Relaxed structures: Cs2LiInCl6

The amount of O in Cs2LiInCl6 was varied, by putting it in place of one Cl atom in cells of 20 and 10 atoms. In each cell the atoms and the lattice relaxed.

O substituting for Cl in Cs2LiInCl6 (Fm-3m), 8.33% O, spin-polarized, relaxed in PBEsol (Quantum ESPRESSO):
20
Lattice="5.0056 -5.1398 0 5.0056 5.1398 0 0 0 10.1575" pbc="T T T"
Cl 5.034 -2.625 0
Cl 2.514 0 0
Li 5.067 0 0
Cl 7.516 0 0
In 9.992 0 0
Cl 5.034 2.625 0
Cl 9.954 0 2.54
Cs 2.536 -2.479 2.575
Cl 5.259 0 2.555
Cs 2.536 2.479 2.575
Cl 5.045 -2.583 5.079
Cl 2.688 0 5.079
In 5.148 0 5.079
O 7.259 0 5.079
Li 9.207 0 5.079
Cl 5.045 2.583 5.079
Cs 2.536 -2.479 7.582
Cl 5.259 0 7.602
Cl 9.954 0 7.617
Cs 2.536 2.479 7.582

O substituting for Cl in Cs2LiInCl6 (Fm-3m), 16.7% O, spin-polarized, relaxed in PBEsol (Quantum ESPRESSO):
10
Lattice="0 5.1377 5.1377 4.7718 0 5.1377 4.7718 5.1377 0" pbc="T T T"
Cs 2.451 2.569 2.569
Cl 4.866 5.138 2.569
Cl 4.866 2.569 5.138
In 0.156 5.138 5.138
O 2.238 5.138 5.138
Li 4.16 5.138 5.138
Cl 7.254 5.138 5.138
Cl 4.866 7.706 5.138
Cl 4.866 5.138 7.706
Cs 7.223 7.707 7.707
